Relaxed structures: Cd3SeTe2

One point defect at a time was put into Cd3SeTe2: Te vacancy (site 1 of 4); Te vacancy (site 2 of 4); Te vacancy (site 4 of 4). The perfect cell has 36 atoms. Its lattice was held, and the atoms relaxed.

Cd3SeTe2 (P3m1), relaxed in PBEsol (VASP):
{"group": "P3m1", "cell": {"a": 4.496, "c": 22.052}, "sites": [["Cd", "1b", "1/3", "2/3", 0.173], ["Cd", "1b", "1/3", "2/3", 0.5003], ["Cd", "1b", "1/3", "2/3", 0.8266], ["Cd", "1c", "2/3", "1/3", 0.3467], ["Cd", "1c", "2/3", "1/3", 0.6535], ["Cd", "1c", "2/3", "1/3", 0.9998], ["Se", "1b", "1/3", "2/3", 0.3802], ["Se", "1c", "2/3", "1/3", 0.5337], ["Te", "1b", "1/3", "2/3", 0.0457], ["Te", "1b", "1/3", "2/3", 0.6993], ["Te", "1c", "2/3", "1/3", 0.2188], ["Te", "1c", "2/3", "1/3", 0.8725]]}

A neutral Te vacancy (site 1 of 4) in Cd3SeTe2 (P3m1), 36-atom cell, relaxed in PBEsol (VASP):
35
Lattice="0 7.7871 0 -6.7438 -3.8935 0 0 0 22.0522" pbc="T T T"
Cd -4.526 2.402 0.006
Cd -2.218 6.296 0.006
Cd 0 2.219 0.801
Te -2.426 -1.223 2.816
Te -4.318 2.671 2.816
Cd -5.168 -2.402 3.358
Cd -1.576 1.492 3.358
Cd 0 5.746 3.925
Te -4.563 -2.449 6.277
Te -2.181 1.445 6.277
Te 0 5.232 6.641
Cd -2.314 -1.133 7.4
Cd -4.429 2.76 7.4
Cd 0 2.544 7.628
Se -2.272 -1.231 10.098
Se -4.472 2.663 10.098
Se 0 2.636 10.262
Cd 0 5.29 10.919
Cd -4.461 -2.564 10.991
Cd -2.282 1.329 10.991
Se 0 5.208 13.612
Se -2.269 1.274 13.669
Se -4.475 5.168 13.669
Cd 0 2.596 14.375
Cd -4.508 2.573 14.514
Cd -2.235 6.466 14.514
Te 0 2.527 17.226
Te -4.518 2.495 17.382
Te -2.226 6.388 17.382
Cd -2.199 1.236 18.367
Cd -4.545 5.129 18.367
Cd 0 5.03 18.479
Te -2.137 1.184 21.213
Te -4.607 5.077 21.213
Te 0 4.771 21.326

A neutral Te vacancy (site 2 of 4) in Cd3SeTe2 (P3m1), 36-atom cell, relaxed in PBEsol (VASP):
{"group": "P31m", "cell": {"a": 7.787, "c": 22.052}, "sites": [["Cd", "1a", 0, 0, 0.2211], ["Cd", "1a", 0, 0, 0.4995], ["Cd", "1a", 0, 0, 0.824], ["Cd", "2b", "1/3", "2/3", 0.1704], ["Cd", "2b", "1/3", "2/3", 0.4877], ["Cd", "2b", "1/3", "2/3", 0.8339], ["Cd", "3c", 0, 0.6608, 0.6513], ["Cd", "3c", 0, 0.6777, 0.0094], ["Cd", "3c", 0, 0.7147, 0.332], ["Se", "1a", 0, 0, 0.6195], ["Se", "2b", "1/3", "2/3", 0.6107], ["Se", "3c", 0, 0.6773, 0.4541], ["Te", "1a", 0, 0, 0.9534], ["Te", "2b", "1/3", "2/3", 0.2995], ["Te", "2b", "1/3", "2/3", 0.9634], ["Te", "3c", 0, 0.6606, 0.7814], ["Te", "3c", 0, 0.6956, 0.1388]]}

A neutral Te vacancy (site 4 of 4) in Cd3SeTe2 (P3m1), 36-atom cell, relaxed in PBEsol (VASP):
35
Lattice="0 7.7871 0 -6.7438 -3.8935 0 0 0 22.0522" pbc="T T T"
Cd -1.779 -1.024 0.114
Te -6.578 -1.284 2.466
Te -4.404 2.737 2.466
Te -2.22 -1.278 2.832
Cd -6.569 1.325 3.577
Cd -2.14 1.44 3.577
Cd -4.545 -2.621 3.836
Te -6.69 1.299 6.454
Te -2.223 1.349 6.454
Te -4.483 -2.585 6.635
Cd -2.173 -1.251 7.53
Cd -4.475 2.563 7.618
Cd -0.021 2.635 7.618
Se -2.251 -1.296 10.219
Se -4.522 2.561 10.285
Se -0.046 2.595 10.285
Cd -4.509 -2.6 11
Cd -2.278 1.266 11.119
Cd -0.045 5.186 11.119
Se -4.562 -2.63 13.675
Se -2.324 1.242 13.805
Se -0.089 5.159 13.805
Cd -2.373 -1.367 14.636
Cd -0.037 2.531 14.552
Cd -4.573 2.601 14.552
Te -0.041 2.449 17.409
Te -4.647 2.639 17.409
Te -2.604 -1.5 17.504
Cd -2.397 1.179 18.249
Cd -0.181 5.127 18.249
Cd -4.807 -2.772 19.037
Te -6.591 1.189 21.059
Te -2.269 1.49 21.059
Cd -6.236 -1.777 21.595
Cd -4.66 3.28 21.595
